Crystal record: TaPt6Ga (Amm2)

TaPt6Ga was derived from NbPt6Ga (P4/mmm) by replacing Nb by Ta, then rearranging the Ga and Ta atoms into a pattern of space group Amm2.

Structure relaxed by r2SCAN in the program VASP. Relaxed separately: PBEsol (VASP) and the machine-learned potential MACE-MPA-0.

Computing times, on virtual CPUs of a shared Intel Xeon server
Method | k-points | One run
r2SCAN (VASP) | 6×5×6 | not given
r2SCAN (GPAW) | 6×5×6 | 25 min on 8 CPUs
PBEsol (VASP) | 6×5×6 | not given
OFR2 (VASP) | 6×5×6 | not given
MACE-MPA-0 | n/a | 1 s on 1 CPU
One run is the wall time to compute the 24-atom cell from scratch, at fixed geometry with those k-points, plus any analysis of its bands, orbitals and charges, which differs between methods.

The density of states is a broadened average over interpolated bands, and can be 20% or more from the value at the Fermi level itself.

data_TaPt6Ga
_symmetry_space_group_name_H-M 'Amm2'
_symmetry_Int_Tables_number 38
_cell_length_a 7.874
_cell_length_b 5.591
_cell_length_c 16.764
_cell_angle_alpha 90
_cell_angle_beta 90
_cell_angle_gamma 90
loop_
_atom_site_label
_atom_site_fract_x
_atom_site_fract_y
_atom_site_fract_z
Ga1 0.5 0 0.9998
Ga2 0.5 0 0.3367
Ta1 0.5 0 0.6634
Ga3 0 0 0.996
Ta2 0 0 0.3357
Ta3 0 0 0.6679
Pt1 0 0 0.5009
Pt2 0 0 0.8313
Pt3 0 0 0.1681
Pt4 0.5 0 0.501
Pt5 0.5 0 0.831
Pt6 0.5 0 0.169
Pt7 0.2474 0.2475 0.4157
Pt8 0.248 0.2518 0.2494
Pt9 0.2502 0.2534 0.0847

At 0 K, MACE-MPA-0 finds no imaginary vibration in a supercell of 48 atoms. In r2SCAN another ordering, of space group P4/mmm, lies 8 meV/atom lower.

Property | Method and value
Formation energy (eV/atom) | r2SCAN gives −0.633, PBEsol gives −0.619, MACE-MPA-0 gives −0.612
Volume per atom (Å³) | r2SCAN gives 15.37, PBEsol gives 15.11, MACE-MPA-0 gives 15.60
Bulk modulus (GPa) | MACE-MPA-0 gives 243
Density of states within 0.4 eV of E_F (states/eV per atom) | r2SCAN gives 0.29, PBEsol gives 0.33

It has no band gap in r2SCAN, and the states at the Fermi level are mainly Pt d.